Computed properties of SnPtSe4 (C2/c)

The starting structure is that of PtSe2 (P-3m1), with 1/2 of the Pt replaced by Sn in one ordered arrangement.

We optimised the atoms and lattice with plane-wave PBE+D3(BJ) in GPAW, keeping the symmetry.

Computing times, on virtual CPUs of a shared server
Method | k-points | One run
PBE+D3(BJ) (GPAW) | 5×5×5 | 2.1 min on 8 CPUs
One run is the wall time to compute the 12-atom cell from scratch, at fixed geometry with those k-points, plus any analysis of its bands, orbitals and charges, which differs between methods.

The density of states is a broadened average over interpolated bands, and can be 20% or more from the value at the Fermi level itself. The orbitals' densities at the program's own Fermi level add up to more than the PBE+D3(BJ) density of states. Two such values in three are over 10% too low, and some by half.

The crystal is monoclinic (C2/c). Its primitive cell in extended XYZ format, in Å:
12
Lattice="5.4375 -3.7978 0.0118 5.4375 3.7978 0.0118 0.0151 0 6.5968" pbc="T T T"
Se 3.966 -2.706 5.946
Se 6.826 -0.844 0.472
Se 4.064 0.844 6.148
Se 6.925 2.706 0.674
Se 4.056 -0.844 2.85
Se 6.834 0.844 3.771
Se 3.958 2.706 2.648
Se 6.932 -2.706 3.973
Sn 5.449 2.86 4.959
Sn 5.441 -2.86 1.661
Pt 5.449 -0.925 4.959
Pt 5.441 0.925 1.661

Property | PBE+D3(BJ)
Formation energy (eV/atom) | −0.392
Volume per atom (Å³) | 22.70
Density of states within 0.4 eV of E_F (states/eV per atom) | 0.12

It has no band gap in PBE+D3(BJ), and the states at the Fermi level are mainly Se p. Local-orbital optB88-vdW in the program SIESTA disagrees on the volume per atom, giving 24.86 Å³.